Relaxed structures: InGaAsSb

Biaxial strain was applied to InGaAsSb in the (100) plane. Positive strain is tensile. Indices refer to the conventional cell of the ordered crystal (Pmm2). On the tetragonal axes of the simpler crystal in which Ga and In aren't told apart, (100) is of the type {100}. The atoms and the rest of the lattice relaxed, so that the only stress is the imposed one.

InGaAsSb (Pmm2), -2.4% biaxial strain in the (100) plane, relaxed in PBEsol (ABINIT):
{"group": "Pmm2", "cell": {"a": 4.223, "b": 4.371, "c": 5.977}, "sites": [["As", "1b", 0, 0.5, 0.2286], ["Ga", "1a", 0, 0, 0.0197], ["In", "1d", 0.5, 0.5, 0.4855], ["Sb", "1c", 0.5, 0, 0.7663]]}

InGaAsSb (Pmm2), -1.2% biaxial strain in the (100) plane, relaxed in PBEsol (ABINIT):
{"group": "Pmm2", "cell": {"a": 4.275, "b": 4.323, "c": 6.05}, "sites": [["As", "1b", 0, 0.5, 0.2311], ["Ga", "1a", 0, 0, 0.0173], ["In", "1d", 0.5, 0.5, 0.4833], ["Sb", "1c", 0.5, 0, 0.7683]]}

InGaAsSb (Pmm2), +1.2% biaxial strain in the (100) plane, relaxed in PBEsol (ABINIT):
{"group": "Pmm2", "cell": {"a": 4.255, "b": 4.379, "c": 6.197}, "sites": [["As", "1c", 0.5, 0, 0.7656], ["Ga", "1a", 0, 0, 0.9858], ["In", "1d", 0.5, 0.5, 0.5197], ["Sb", "1b", 0, 0.5, 0.229]]}

InGaAsSb (Pmm2), +2.4% biaxial strain in the (100) plane, relaxed in PBEsol (ABINIT):
{"group": "Pmm2", "cell": {"a": 4.22, "b": 4.431, "c": 6.271}, "sites": [["As", "1c", 0.5, 0, 0.7641], ["Ga", "1a", 0, 0, 0.987], ["In", "1d", 0.5, 0.5, 0.5213], ["Sb", "1b", 0, 0.5, 0.2275]]}

InGaAsSb (Pmm2), +2.4% biaxial strain in the (100) plane, other dimensions held, relaxed in PBEsol (ABINIT):
{"group": "Pmm2", "cell": {"a": 4.287, "b": 4.431, "c": 6.271}, "sites": [["As", "1c", 0.5, 0, 0.7651], ["Ga", "1a", 0, 0, 0.9862], ["In", "1d", 0.5, 0.5, 0.5196], ["Sb", "1b", 0, 0.5, 0.2292]]}
